Relaxed structures: Au5Ag

The outermost plane of Au on both faces of a (100) film of Au5Ag was replaced by Zn, Pd or Pt. The film has 12 atoms in its cell. They relaxed, at the in-plane lattice that an earlier step gave it.

A (100) film of Au5Ag, about 14 Å thick ({111} on the underlying cubic axes), relaxed in PBE (VASP):
12
Lattice="2.9628 0 0 0 5.0539 0 0 0 24.9138" pbc="T T F"
Au 0 1.631 6.471
Au 1.481 4.146 6.496
Ag 1.481 2.444 8.873
Au 0 4.976 8.892
Au 0 3.288 11.249
Au 1.481 0.767 11.254
Au 0 1.601 13.66
Au 1.481 4.134 13.665
Au 1.481 2.446 16.022
Ag 0 4.978 16.041
Au 1.481 0.737 18.443
Au 0 3.276 18.418

A (100) film of Au5Ag, about 14 Å thick ({111} on the underlying cubic axes), with Zn for the outermost Au, relaxed in PBE (VASP):
12
Lattice="2.9628 0 0 0 5.0539 0 0 0 24.9726" pbc="T T F"
Zn 0 1.61 6.615
Zn 1.481 4.141 6.645
Au 0 4.991 8.843
Ag 1.481 2.46 8.899
Au 1.481 0.762 11.279
Au 0 3.289 11.28
Au 0 1.606 13.694
Au 1.481 4.133 13.693
Au 1.481 2.431 16.13
Ag 0 4.962 16.074
Zn 0 3.281 18.327
Zn 1.481 0.758 18.357

A (100) film of Au5Ag, about 14 Å thick ({111} on the underlying cubic axes), with Pd for the outermost Au, relaxed in PBE (VASP):
12
Lattice="2.9628 0 0 0 5.0539 0 0 0 24.9726" pbc="T T F"
Pd 0 1.628 6.655
Pd 1.481 4.161 6.67
Ag 1.481 2.459 8.909
Au 0 4.99 8.907
Au 1.481 0.768 11.285
Au 0 3.294 11.281
Au 0 1.6 13.688
Au 1.481 4.128 13.692
Au 1.481 2.431 16.065
Ag 0 4.963 16.063
Pd 1.481 0.74 18.317
Pd 0 3.261 18.302

A (100) film of Au5Ag, about 14 Å thick ({111} on the underlying cubic axes), with Pt for the outermost Au, relaxed in PBE (VASP):
12
Lattice="2.9628 0 0 0 5.0539 0 0 0 24.9726" pbc="T T F"
Pt 0 1.638 6.633
Pt 1.481 4.158 6.648
Ag 1.481 2.464 8.923
Au 0 4.998 8.919
Au 1.481 0.769 11.287
Au 0 3.299 11.279
Au 0 1.599 13.686
Au 1.481 4.123 13.694
Ag 0 4.958 16.049
Au 1.481 2.424 16.054
Pt 1.481 0.73 18.339
Pt 0 3.264 18.325
